Relaxed structures: RuRh3Al4

One point defect at a time was put into RuRh3Al4: Ru vacancy; Ru-on-Rh antisite (site 1 of 2). The perfect cell has 32 atoms. Its lattice was held, and the atoms relaxed.

RuRh3Al4 (Pmmm), relaxed in r2SCAN+D3(BJ)-ATM:
{"group": "Pmmm", "cell": {"a": 2.978, "b": 4.189, "c": 8.383}, "sites": [["Al", "1f", 0.5, 0.5, 0], ["Al", "1h", 0.5, 0.5, 0.5], ["Al", "2s", 0.5, 0, 0.2454], ["Rh", "1c", 0, 0, 0.5], ["Rh", "2r", 0, 0.5, 0.2538], ["Ru", "1a", 0, 0, 0]]}

A neutral Ru vacancy in RuRh3Al4 (Pmmm), 32-atom cell, relaxed in r2SCAN:
{"group": "Fmmm", "cell": {"a": 8.399, "b": 11.944, "c": 16.812}, "sites": [["Al", "16k", 0.25, 0.1257, 0.25], ["Al", "16m", 0, 0.1223, 0.1202], ["Al", "16m", 0, 0.1254, 0.3763], ["Al", "16o", 0.2474, 0.1227, 0], ["Rh", "8c", 0, 0.25, 0.25], ["Rh", "8i", 0, 0, 0.2466], ["Rh", "16j", 0.25, 0.25, 0.1256], ["Rh", "16n", 0.2477, 0, 0.3732], ["Ru", "4b", 0, 0, 0.5], ["Ru", "8h", 0, 0.2478, 0]]}

A neutral Ru vacancy in RuRh3Al4 (Pmmm), 32-atom cell, relaxed in PBEsol:
{"group": "Fmmm", "cell": {"a": 8.383, "b": 11.923, "c": 16.777}, "sites": [["Al", "16k", 0.25, 0.1258, 0.25], ["Al", "16m", 0, 0.1221, 0.12], ["Al", "16m", 0, 0.1254, 0.3762], ["Al", "16o", 0.2468, 0.1225, 0], ["Rh", "8c", 0, 0.25, 0.25], ["Rh", "8i", 0, 0, 0.2465], ["Rh", "16j", 0.25, 0.25, 0.1255], ["Rh", "16n", 0.2475, 0, 0.373], ["Ru", "4b", 0, 0, 0.5], ["Ru", "8h", 0, 0.2483, 0]]}

A neutral Ru vacancy in RuRh3Al4 (Pmmm), 32-atom cell, relaxed in r2SCAN+D3(BJ)-ATM:
{"group": "Fmmm", "cell": {"a": 8.377, "b": 11.914, "c": 16.766}, "sites": [["Al", "16k", 0.25, 0.1258, 0.25], ["Al", "16m", 0, 0.1223, 0.1201], ["Al", "16m", 0, 0.1254, 0.3763], ["Al", "16o", 0.2472, 0.1227, 0], ["Rh", "8c", 0, 0.25, 0.25], ["Rh", "8i", 0, 0, 0.2467], ["Rh", "16j", 0.25, 0.25, 0.1256], ["Rh", "16n", 0.2479, 0, 0.3732], ["Ru", "4b", 0, 0, 0.5], ["Ru", "8h", 0, 0.2479, 0]]}

A neutral Ru-on-Rh antisite (site 1 of 2) in RuRh3Al4 (Pmmm), 32-atom cell, relaxed in r2SCAN:
{"group": "Fmmm", "cell": {"a": 8.399, "b": 11.944, "c": 16.812}, "sites": [["Al", "16k", 0.25, 0.1249, 0.25], ["Al", "16m", 0, 0.1242, 0.3739], ["Al", "16m", 0, 0.1248, 0.1273], ["Al", "16o", 0.2478, 0.124, 0.5], ["Rh", "4a", 0, 0, 0], ["Rh", "8h", 0, 0.2479, 0], ["Rh", "16j", 0.25, 0.25, 0.1233], ["Rh", "16n", 0.2485, 0, 0.1239], ["Ru", "4b", 0, 0, 0.5], ["Ru", "8c", 0, 0.25, 0.25], ["Ru", "8i", 0, 0, 0.2504]]}

A neutral Ru-on-Rh antisite (site 1 of 2) in RuRh3Al4 (Pmmm), 32-atom cell, relaxed in PBEsol:
{"group": "Fmmm", "cell": {"a": 8.383, "b": 11.923, "c": 16.777}, "sites": [["Al", "16k", 0.25, 0.1249, 0.25], ["Al", "16m", 0, 0.1242, 0.374], ["Al", "16m", 0, 0.1248, 0.1272], ["Al", "16o", 0.2479, 0.1241, 0.5], ["Rh", "4a", 0, 0, 0], ["Rh", "8h", 0, 0.248, 0], ["Rh", "16j", 0.25, 0.25, 0.1233], ["Rh", "16n", 0.2486, 0, 0.1239], ["Ru", "4b", 0, 0, 0.5], ["Ru", "8c", 0, 0.25, 0.25], ["Ru", "8i", 0, 0, 0.2504]]}

A neutral Ru-on-Rh antisite (site 1 of 2) in RuRh3Al4 (Pmmm), 32-atom cell, relaxed in r2SCAN+D3(BJ)-ATM:
{"group": "Fmmm", "cell": {"a": 8.377, "b": 11.914, "c": 16.766}, "sites": [["Al", "16k", 0.25, 0.1249, 0.25], ["Al", "16m", 0, 0.1242, 0.3739], ["Al", "16m", 0, 0.1248, 0.1273], ["Al", "16o", 0.2479, 0.124, 0.5], ["Rh", "4a", 0, 0, 0], ["Rh", "8h", 0, 0.2479, 0], ["Rh", "16j", 0.25, 0.25, 0.1233], ["Rh", "16n", 0.2485, 0, 0.1239], ["Ru", "4b", 0, 0, 0.5], ["Ru", "8c", 0, 0.25, 0.25], ["Ru", "8i", 0, 0, 0.2504]]}
